Relaxed structures: PrVOSe2

Biaxial strain was applied to PrVOSe2 in the (001) plane. Positive strain is tensile. The atoms and the rest of the lattice relaxed, so that the only stress is the imposed one.

PrVOSe2 (C2/m), spin-polarized, relaxed in PBEsol (VASP):
{"group": "C2/m", "cell": {"a": 11.358, "b": 3.801, "c": 8.226, "beta": 90.82}, "sites": [["O", "4i", "1/6", 0.5, 0.4401], ["Pr", "4i", 0.2268, 0, 0.3055], ["Se", "4i", 0.0507, 0, 0.7012], ["Se", "4i", 0.1431, 0.5, 0.036], ["V", "2a", 0, 0, 0], ["V", "2d", 0, 0.5, 0.5]]}

PrVOSe2 (C2/m), -0.5% biaxial strain in the (001) plane, spin-polarized, relaxed in PBEsol (VASP):
{"group": "C2/m", "cell": {"a": 11.302, "b": 3.782, "c": 8.256, "beta": 90.85}, "sites": [["O", "4i", 0.1669, 0.5, 0.44], ["Pr", "4i", 0.2272, 0, 0.3053], ["Se", "4i", 0.0506, 0, 0.7017], ["Se", "4i", 0.1436, 0.5, 0.0366], ["V", "2a", 0, 0, 0], ["V", "2d", 0, 0.5, 0.5]]}

PrVOSe2 (C2/m), -1% biaxial strain in the (001) plane, spin-polarized, relaxed in PBEsol (VASP):
{"group": "C2/m", "cell": {"a": 11.245, "b": 3.763, "c": 8.287, "beta": 90.89}, "sites": [["O", "4i", 0.1672, 0.5, 0.44], ["Pr", "4i", 0.2277, 0, 0.3051], ["Se", "4i", 0.0505, 0, 0.7022], ["Se", "4i", 0.1441, 0.5, 0.0372], ["V", "2a", 0, 0, 0], ["V", "2d", 0, 0.5, 0.5]]}

PrVOSe2 (C2/m), -1.5% biaxial strain in the (001) plane, spin-polarized, relaxed in PBEsol (VASP):
{"group": "C2/m", "cell": {"a": 11.188, "b": 3.744, "c": 8.317, "beta": 90.92}, "sites": [["O", "4i", 0.1674, 0.5, 0.44], ["Pr", "4i", 0.2281, 0, 0.3048], ["Se", "4i", 0.0503, 0, 0.7028], ["Se", "4i", 0.1446, 0.5, 0.0378], ["V", "2a", 0, 0, 0], ["V", "2d", 0, 0.5, 0.5]]}

PrVOSe2 (C2/m), -1.5% biaxial strain in the (001) plane, other dimensions held, spin-polarized, relaxed in PBEsol (VASP):
{"group": "C2/m", "cell": {"a": 11.188, "b": 3.744, "c": 8.226, "beta": 90.81}, "sites": [["O", "4i", 0.1674, 0.5, 0.4395], ["Pr", "4i", 0.2282, 0, 0.3038], ["Se", "4i", 0.0506, 0, 0.7023], ["Se", "4i", 0.1445, 0.5, 0.0367], ["V", "2a", 0, 0, 0], ["V", "2d", 0, 0.5, 0.5]]}
